Sn4C9Si3 (P3m1)

Sn4C9Si3 was modelled from Sn4Ge9Si3 (P3m1; itself made from Ge by substitution) by replacing Ge by C.

Method
We optimised the atoms and lattice with plane-wave PBEsol in our DFT code, keeping the symmetry. For comparison we relaxed it with the machine-learned potential PET-MAD-S 1.6.

Computing times, on virtual CPUs of a shared Intel Xeon (Granite Rapids) server
Method | k-points | One run
PBEsol (our DFT code) | 11×11×2 | 2.6 min on 1 CPU
MS2 (VASP) | 11×11×2 | not given
PET-MAD-S 1.6 | n/a | under 1 s on 1 CPU
One run is the wall time to compute the 16-atom cell from scratch, at fixed geometry with those k-points, plus any analysis of its bands, orbitals and charges, which differs between methods.

An atom moved by 1.8 Å as the cell relaxed, so its bonds may not be those that it was built with. The cell's proportions changed by 37% as it relaxed. A machine-learned potential finds that this structure, once disturbed, distorts and gains at least 18 meV per atom. The density of states is a broadened average over interpolated bands, and can be 20% or more from the value at the Fermi level itself. The formation energy's elemental references include diamond-cubic C.

Structure
data_Sn4C9Si3
_symmetry_space_group_name_H-M 'P3m1'
_symmetry_Int_Tables_number 156
_cell_length_a 2.932
_cell_length_b 2.932
_cell_length_c 26.74
_cell_angle_alpha 90
_cell_angle_beta 90
_cell_angle_gamma 120
loop_
_atom_site_label
_atom_site_fract_x
_atom_site_fract_y
_atom_site_fract_z
Si1 0.3333 0.6667 0.1663
Si2 0.3333 0.6667 0.634
Si3 0.3333 0.6667 0.5446
C1 0 0 0.3638
C2 0 0 0.4609
C3 0 0 0.0768
C4 0.6667 0.3333 0.3824
C5 0.6667 0.3333 0.4406
C6 0.3333 0.6667 0.0929
C7 0 0 0.6588
C8 0 0 0.5183
C9 0.6667 0.3333 0.7847
Sn1 0 0 0.279
Sn2 0 0 0.7408
Sn3 0 0 0.9899
Sn4 0.6667 0.3333 0.8663

Stability
At 0 K, PET-MAD-S 1.6 finds a vibration that is very soft or unstable. In PBEsol it is unstable against its elements.

Properties
Property | Method and value
Formation energy (eV/atom) | PBEsol gives 0.842, PET-MAD-S 1.6 gives 0.908
Volume per atom (Å³) | PBEsol gives 12.45, PET-MAD-S 1.6 gives 12.79
Density of states within 0.4 eV of E_F (states/eV per atom) | PBEsol gives 0.17

It has no band gap in PBEsol, and the states at the Fermi level are mainly Sn p and C p.